Crystal record: In2Sb2S3Te3 (R3m)

The starting structure is that of Bi2Sb2Se3Te3 (R3m), with Se replaced by S and Bi replaced by In.

The geometry is from r2SCAN+D3(BJ) (our DFT code, 500 eV cutoff) under symmetry constraints. Values from rVV10 (our DFT code) and the machine-learned potential PET-OMAD-S+D3(BJ) follow a separate relaxation.

Computing times, on virtual CPUs of a shared AMD EPYC server
Method | k-points | One run
r2SCAN+D3(BJ) (our DFT code) | 7×7×7 | 2.3 min on 1 CPU
r2SCAN+D3(BJ) (VASP) | 7×7×7 | not given
rVV10 (our DFT code) | 7×7×7 | 82 s on 1 CPU
TASK (VASP) | 7×7×7 | not given
HSE06+D3(BJ) (our DFT code) | 3×3×3 | 58 s on 2 CPUs
PET-OMAD-S+D3(BJ) | n/a | under 1 s on 1 CPU
One run is the wall time to compute the 10-atom cell from scratch, at fixed geometry with those k-points, plus any analysis of its bands, orbitals and charges, which differs between methods. Semilocal runs correct the energies, forces and stresses of HSE06+D3(BJ) (our DFT code) for a coarse k-mesh, and a single run's time leaves them out.

The formation energy's elemental references include the S8 molecule.

Trigonal, R3m (No. 160, hexagonal axes), with a = 4.046 Å, c = 57.611 Å
S 3a (0, 0, 0.9995), 3a (0, 0, 0.5055), 3a (0, 0, 0.8867)
In 3a (0, 0, 0.2001), 3a (0, 0, 0.6940)
Sb 3a (0, 0, 0.3020), 3a (0, 0, 0.8081)
Te 3a (0, 0, 0.3884), 3a (0, 0, 0.6047), 3a (0, 0, 0.1109)

Sb has 3 S at 2.93 to 2.94 and 3 Te at 2.92 to 2.93 Å.

Property | Method and value
Formation energy (eV/atom) | r2SCAN+D3(BJ) gives −0.414, rVV10 gives −0.338, PET-OMAD-S+D3(BJ) gives −0.362
Bulk modulus (GPa) | rVV10 gives 36, PET-OMAD-S+D3(BJ) gives 50
Shear modulus (GPa) | rVV10 gives 10, PET-OMAD-S+D3(BJ) gives 22

mBJ in the program VASP has no result, as it failed a test of convergence.

At 0 K, rVV10 finds no imaginary vibration at the zone centre.